Monoclinic ZnHgTeSe from first principles

This crystal was derived from MgHgSe2 (Cm) by replacing 50% of the Se by Te in an ordered pattern, then replacing Mg by Zn.

Method
We optimised the atoms and lattice with plane-wave r2SCAN in our DFT code, keeping the symmetry. We then ran PBEsol+U (VASP; U = 5 eV on Zn d) on the result. For comparison we relaxed it with the hybrid HSE06 (our DFT code) and PBEsol (our DFT code).

Computing times, on virtual CPUs of a shared AMD EPYC server
Method | k-points | One run
r2SCAN (our DFT code) | 6×6×3 | 97 s on 1 CPU
PBEsol (our DFT code) | 6×6×3 | 59 s on 1 CPU
PBEsol+U (VASP) | 6×6×3 | not given
mBJ (VASP) | 6×6×3 | not given
mTASK (VASP) | 6×6×3 | not given
B1WC (VASP) | 3×3×2 | not given
HSE06 (our DFT code) | 4×4×2 | 71 s on 2 CPUs
One run is the wall time to compute the 8-atom cell from scratch, at fixed geometry with those k-points, plus any analysis of its bands, orbitals and charges, which differs between methods. Semilocal runs correct the energies, forces and stresses of HSE06 (our DFT code) for a coarse k-mesh, and a single run's time leaves them out.

Spin-orbit coupling is left out of the properties listed below, though the crystal holds Hg and Te. The HSE06 k-mesh is coarse, which can put its gap about 0.05 eV off.

Properties
Band gap (eV): r2SCAN gives 0.22, HSE06 gives 0.66, PBEsol gives 0.00, PBEsol+U gives 0.00
Formation energy (eV/atom): r2SCAN gives −0.440, HSE06 gives −0.500, PBEsol gives −0.332
Volume per atom (Å³): r2SCAN gives 28.68, HSE06 gives 28.90, PBEsol gives 28.03
Bulk modulus (GPa): PBEsol gives 51
Harmonic-mean electron mass (m_e): HSE06 gives 0.062
Harmonic-mean hole mass (m_e): HSE06 gives 0.15
Shear modulus (GPa): PBEsol gives 19
Debye temperature from elasticity (K): PBEsol gives 180

The r2SCAN gap is so narrow that the bands may be crossed or inverted.

Stability
At 0 K, r2SCAN finds no imaginary vibration at the zone centre.

Structure
Monoclinic, Cm (No. 8), with a = 14.373 Å, b = 4.307 Å, c = 7.532 Å, β = 100.3°
Zn 2a (0.0060, 0, 0.997), 2a (0.7364, 0, 0.231)
Te 2a (0.9226, 0, 0.285), 2a (0.6902, 0, 0.555)
Se 2a (0.4505, 0, 0.842), 2a (0.1798, 0, 0.075)
Hg 2a (0.4913, 0, 0.509), 2a (0.2608, 0, 0.776)